Relaxed structures: Ge3N4

A uniaxial stress strained Ge3N4 along [1-100]. Positive strain is tensile. The atoms and the rest of the lattice relaxed, so that the only stress is the imposed one.

Ge3N4 (P63/m), -0.75% uniaxial strain along [1-100], relaxed in PBEsol (VASP):
{"group": "P2_1/m", "cell": {"a": 8.013, "b": 3.085, "c": 8.013, "beta": 119.44}, "sites": [["Ge", "2e", 0.1682, 0.75, 0.7646], ["Ge", "2e", 0.2383, 0.75, 0.4077], ["Ge", "2e", 0.4081, 0.25, 0.1697], ["N", "2e", 0.025, 0.25, 0.6974], ["N", "2e", 0.3065, 0.25, 0.3322], ["N", "2e", 0.3308, 0.75, 0.0265], ["N", "2e", 0.3325, 0.75, 0.6673]]}

Ge3N4 (P63/m), -1.5% uniaxial strain along [1-100], relaxed in PBEsol (VASP):
{"group": "P2_1/m", "cell": {"a": 7.975, "b": 3.088, "c": 7.976, "beta": 118.88}, "sites": [["Ge", "2e", 0.1669, 0.75, 0.7664], ["Ge", "2e", 0.2394, 0.75, 0.4087], ["Ge", "2e", 0.4097, 0.25, 0.1698], ["N", "2e", 0.0241, 0.25, 0.6995], ["N", "2e", 0.3086, 0.25, 0.334], ["N", "2e", 0.3314, 0.75, 0.0271], ["N", "2e", 0.3316, 0.75, 0.668]]}

Ge3N4 (P63/m), -2.25% uniaxial strain along [1-100], relaxed in PBEsol (VASP):
{"group": "P2_1/m", "cell": {"a": 7.937, "b": 3.091, "c": 7.939, "beta": 118.32}, "sites": [["Ge", "2e", 0.1656, 0.75, 0.7682], ["Ge", "2e", 0.2406, 0.75, 0.4097], ["Ge", "2e", 0.4113, 0.25, 0.17], ["N", "2e", 0.0232, 0.25, 0.7017], ["N", "2e", 0.3107, 0.25, 0.336], ["N", "2e", 0.3307, 0.75, 0.6686], ["N", "2e", 0.3319, 0.75, 0.0278]]}

Ge3N4 (P63/m), -2.25% uniaxial strain along [1-100], other dimensions held, relaxed in PBEsol (VASP):
{"group": "P2_1/m", "cell": {"a": 7.915, "b": 3.082, "c": 7.915, "beta": 118.86}, "sites": [["Ge", "2e", 0.1681, 0.75, 0.4101], ["Ge", "2e", 0.235, 0.75, 0.8352], ["Ge", "2e", 0.4088, 0.25, 0.2415], ["N", "2e", 0.026, 0.25, 0.3311], ["N", "2e", 0.3007, 0.25, 0.9774], ["N", "2e", 0.332, 0.75, 0.6688], ["N", "2e", 0.334, 0.75, 0.3101]]}
